Relaxed structures: NaNbS2

Biaxial strain was applied to NaNbS2 in the (0001) plane. Positive strain is tensile. Indices refer to the conventional cell of the ordered crystal (P-6m2). The atoms and the rest of the lattice relaxed, so that the only stress is the imposed one.

NaNbS2 (P-6m2), relaxed in r2SCAN+D3(BJ):
{"group": "P-6m2", "cell": {"a": 3.388, "c": 7.09}, "sites": [["Na", "1a", 0, 0, 0], ["Nb", "1b", 0, 0, 0.5], ["S", "2h", "1/3", "2/3", 0.2805]]}

NaNbS2 (P-6m2), -1% biaxial strain in the (0001) plane, relaxed in HSE06:
{"group": "P-6m2", "cell": {"a": 3.351, "c": 7.187}, "sites": [["Na", "1a", 0, 0, 0], ["Nb", "1b", 0, 0, 0.5], ["S", "2h", "1/3", "2/3", 0.2834]]}

NaNbS2 (P-6m2), -1% biaxial strain in the (0001) plane, relaxed in PBEsol:
{"group": "P-6m2", "cell": {"a": 3.337, "c": 7.181}, "sites": [["Na", "1a", 0, 0, 0], ["Nb", "1b", 0, 0, 0.5], ["S", "2h", "1/3", "2/3", 0.2832]]}

NaNbS2 (P-6m2), -1% biaxial strain in the (0001) plane, relaxed in r2SCAN:
{"group": "P-6m2", "cell": {"a": 3.376, "c": 7.179}, "sites": [["Na", "1a", 0, 0, 0], ["Nb", "1b", 0, 0, 0.5], ["S", "2h", "1/3", "2/3", 0.2819]]}

NaNbS2 (P-6m2), -1% biaxial strain in the (0001) plane, relaxed in r2SCAN+D3(BJ):
{"group": "P-6m2", "cell": {"a": 3.354, "c": 7.122}, "sites": [["Na", "1a", 0, 0, 0], ["Nb", "1b", 0, 0, 0.5], ["S", "2h", "1/3", "2/3", 0.2801]]}

NaNbS2 (P-6m2), -2% biaxial strain in the (0001) plane, relaxed in HSE06:
{"group": "P-6m2", "cell": {"a": 3.317, "c": 7.221}, "sites": [["Na", "1a", 0, 0, 0], ["Nb", "1b", 0, 0, 0.5], ["S", "2h", "1/3", "2/3", 0.283]]}

NaNbS2 (P-6m2), -2% biaxial strain in the (0001) plane, relaxed in PBEsol:
{"group": "P-6m2", "cell": {"a": 3.303, "c": 7.219}, "sites": [["Na", "1a", 0, 0, 0], ["Nb", "1b", 0, 0, 0.5], ["S", "2h", "1/3", "2/3", 0.2828]]}

NaNbS2 (P-6m2), -2% biaxial strain in the (0001) plane, relaxed in r2SCAN:
{"group": "P-6m2", "cell": {"a": 3.342, "c": 7.213}, "sites": [["Na", "1a", 0, 0, 0], ["Nb", "1b", 0, 0, 0.5], ["S", "2h", "1/3", "2/3", 0.2815]]}

NaNbS2 (P-6m2), -2% biaxial strain in the (0001) plane, relaxed in r2SCAN+D3(BJ):
{"group": "P-6m2", "cell": {"a": 3.32, "c": 7.156}, "sites": [["Na", "1a", 0, 0, 0], ["Nb", "1b", 0, 0, 0.5], ["S", "2h", "1/3", "2/3", 0.2797]]}

NaNbS2 (P-6m2), -3% biaxial strain in the (0001) plane, relaxed in HSE06:
{"group": "P-6m2", "cell": {"a": 3.283, "c": 7.256}, "sites": [["Na", "1a", 0, 0, 0], ["Nb", "1b", 0, 0, 0.5], ["S", "2h", "1/3", "2/3", 0.2826]]}

NaNbS2 (P-6m2), -3% biaxial strain in the (0001) plane, relaxed in PBEsol:
{"group": "P-6m2", "cell": {"a": 3.269, "c": 7.258}, "sites": [["Na", "1a", 0, 0, 0], ["Nb", "1b", 0, 0, 0.5], ["S", "2h", "1/3", "2/3", 0.2823]]}

NaNbS2 (P-6m2), -3% biaxial strain in the (0001) plane, relaxed in r2SCAN:
{"group": "P-6m2", "cell": {"a": 3.308, "c": 7.248}, "sites": [["Na", "1a", 0, 0, 0], ["Nb", "1b", 0, 0, 0.5], ["S", "2h", "1/3", "2/3", 0.2811]]}

NaNbS2 (P-6m2), -3% biaxial strain in the (0001) plane, relaxed in r2SCAN+D3(BJ):
{"group": "P-6m2", "cell": {"a": 3.286, "c": 7.192}, "sites": [["Na", "1a", 0, 0, 0], ["Nb", "1b", 0, 0, 0.5], ["S", "2h", "1/3", "2/3", 0.2792]]}

NaNbS2 (P-6m2), -3% biaxial strain in the (0001) plane, other dimensions held, relaxed in HSE06:
{"group": "P-6m2", "cell": {"a": 3.283, "c": 7.155}, "sites": [["Na", "1a", 0, 0, 0], ["Nb", "1b", 0, 0, 0.5], ["S", "2h", "1/3", "2/3", 0.2805]]}

NaNbS2 (P-6m2), -3% biaxial strain in the (0001) plane, other dimensions held, relaxed in PBEsol:
{"group": "P-6m2", "cell": {"a": 3.269, "c": 7.145}, "sites": [["Na", "1a", 0, 0, 0], ["Nb", "1b", 0, 0, 0.5], ["S", "2h", "1/3", "2/3", 0.28]]}

NaNbS2 (P-6m2), -3% biaxial strain in the (0001) plane, other dimensions held, relaxed in r2SCAN:
{"group": "P-6m2", "cell": {"a": 3.308, "c": 7.148}, "sites": [["Na", "1a", 0, 0, 0], ["Nb", "1b", 0, 0, 0.5], ["S", "2h", "1/3", "2/3", 0.2791]]}

NaNbS2 (P-6m2), -3% biaxial strain in the (0001) plane, other dimensions held, relaxed in r2SCAN+D3(BJ):
{"group": "P-6m2", "cell": {"a": 3.286, "c": 7.09}, "sites": [["Na", "1a", 0, 0, 0], ["Nb", "1b", 0, 0, 0.5], ["S", "2h", "1/3", "2/3", 0.2772]]}
